Crystal record: Sn3Ge11 (R3m)

The starting structure is that of Ge (Fd-3m), with 3/14 of the Ge replaced by Sn in one ordered arrangement.

The geometry is from r2SCAN (500 eV cutoff) under symmetry constraints. Values from PBEsol follow a separate relaxation.

Computing times, on virtual CPUs of a shared AMD EPYC server
Method | k-points | One run
r2SCAN | 9×9×9 | 2.8 min on 4 CPUs
PBEsol | 9×9×9 | 3.5 min on 2 CPUs
HSE06 | 5×5×5 | 71 s on 12 CPUs
One run is the wall time to compute the 14-atom cell from scratch, at fixed geometry with those k-points, plus any analysis of its bands, orbitals and charges, which differs between methods.

For the thermal conductivity, force constants were fitted to randomly displaced supercells, with k-meshes of their own, for the phonons' Boltzmann equation with three-phonon, four-phonon and isotope scattering. The crystal is perfect, ordered and at its 0 K volume, and conduction and scattering by electrons are left out. With r2SCAN or PBEsol, half of about 90 measured crystals came within a fifth and nine in ten within a factor of 2, not counting the softest and most anharmonic, for which no value is given. Where a gap was too narrow for Born charges, long-range dipole forces are left out, which in tests changed a value by up to about 10%. A random alloy can conduct several times less than an ordered one, and tens of times less if its masses differ widely. A learned potential lacks long-range dipole forces, and is typically 10 to 25% from DFT.

The crystal is trigonal, R3m (No. 160, hexagonal axes), with a = 4.157 Å, c = 71.333 Å. Its sites are Ge 3a (0, 0, 0.9993), 3a (0, 0, 0.6767), 3a (0, 0, 0.7112), 3a (0, 0, 0.4286), 3a (0, 0, 0.1061), 3a (0, 0, 0.1405), 3a (0, 0, 0.8577), 3a (0, 0, 0.5752), 3a (0, 0, 0.2527), 3a (0, 0, 0.2873), 3a (0, 0, 0.9647); Sn 3a (0, 0, 0.3914), 3a (0, 0, 0.8208), 3a (0, 0, 0.5380).

Method | Formation energy (eV/atom) | Volume per atom (Å³) | Mean lattice thermal conductivity at 300 K (W/(m K)) | Bulk modulus (GPa)
r2SCAN | 0.050 | 25.42 | 22.2 | n/a
PBEsol | 0.043 | 25.33 | 17.4 | 59

It has no band gap in r2SCAN. The machine-learned potential PET-OMAD-S disagrees on the mean lattice thermal conductivity at 300 K, giving 11.1 W/(m K).

At 0 K, r2SCAN finds no imaginary vibration at the zone centre. In r2SCAN it is unstable against its elements.